Relaxed structures: TiGe2

Films of TiGe2 with (010) faces were cut to different thicknesses. Each has the bulk's composition, and bare surfaces. The in-plane lattice was held at the bulk's, and all atoms relaxed.

The (010) surface of TiGe2 (Fddd), 4.3 Å film, relaxed in r2SCAN (VASP):
6
Lattice="5.0438 0 0 -2.5219 4.3681 0 0 0 16.5099" pbc="T T F"
Ge -1.261 2.184 6.534
Ti 0 0 7.272
Ge 1.261 2.184 7.933
Ge 2.522 0 8.577
Ti -1.261 2.184 9.238
Ge 0 0 9.976

The (010) surface of TiGe2 (Fddd), 4.3 Å film, relaxed in LDA (CP2K):
6
Lattice="4.9721 0 0 -2.486 4.3087 0 0 0 16.5099" pbc="T T F"
Ge -1.243 2.154 6.567
Ti 0 0 7.266
Ge 1.243 2.154 7.924
Ge 2.486 0 8.586
Ti -1.243 2.154 9.244
Ge 0 0 9.943

The (010) surface of TiGe2 (Fddd), 6.4 Å film, relaxed in r2SCAN (VASP):
9
Lattice="5.0438 0 0 -2.5219 4.3681 0 0 0 18.6412" pbc="T T F"
Ge -1.261 2.184 6.593
Ti 0 0 7.466
Ge 1.261 2.184 7.714
Ge 2.522 0 8.375
Ti -1.261 2.184 9.321
Ge 0 0 10.266
Ge 1.261 2.184 10.927
Ti 2.522 0 11.175
Ge -1.261 2.184 12.048

The (010) surface of TiGe2 (Fddd), 6.4 Å film, relaxed in LDA (CP2K):
9
Lattice="4.9721 0 0 -2.486 4.3087 0 0 0 18.6412" pbc="T T F"
Ge -1.243 2.154 6.633
Ti 0 0 7.489
Ge 1.243 2.154 7.754
Ge 2.486 0 8.405
Ti -1.243 2.154 9.321
Ge 0 0 10.236
Ge 1.243 2.154 10.887
Ti 2.486 0 11.152
Ge -1.243 2.154 12.009

The (010) surface of TiGe2 (Fddd), 8.5 Å film, relaxed in r2SCAN (VASP):
12
Lattice="5.0438 0 0 -2.5219 4.3681 0 0 0 20.7725" pbc="T T F"
Ge -1.261 2.184 6.61
Ti 0 0 7.308
Ge 1.261 2.184 7.674
Ge 2.522 0 8.411
Ti -1.261 2.184 9.456
Ge 0 0 10.046
Ge 1.261 2.184 10.726
Ti 2.522 0 11.316
Ge -1.261 2.184 12.361
Ge 0 0 13.098
Ti 1.261 2.184 13.464
Ge 2.522 0 14.162

The (010) surface of TiGe2 (Fddd), 8.5 Å film, relaxed in LDA (CP2K):
12
Lattice="4.9721 0 0 -2.486 4.3087 0 0 0 20.7725" pbc="T T F"
Ge -1.243 2.154 6.686
Ti 0 0 7.357
Ge 1.243 2.154 7.721
Ge 2.486 0 8.453
Ti -1.243 2.154 9.485
Ge 0 0 10.045
Ge 1.243 2.154 10.728
Ti 2.486 0 11.288
Ge -1.243 2.154 12.32
Ge 0 0 13.052
Ti 1.243 2.154 13.416
Ge 2.486 0 14.087

The (010) surface of TiGe2 (Fddd), 10.7 Å film, relaxed in r2SCAN (VASP):
15
Lattice="5.0438 0 0 -2.5219 4.3681 0 0 0 22.9038" pbc="T T F"
Ge -1.261 2.184 6.523
Ti 0 0 7.272
Ge 1.261 2.184 7.667
Ge 2.522 0 8.409
Ti -1.261 2.184 9.322
Ge 0 0 10.014
Ge 1.261 2.184 10.716
Ti 2.522 0 11.452
Ge -1.261 2.184 12.188
Ge 0 0 12.89
Ti 1.261 2.184 13.582
Ge 2.522 0 14.495
Ge -1.261 2.184 15.237
Ti 0 0 15.631
Ge 1.261 2.184 16.381
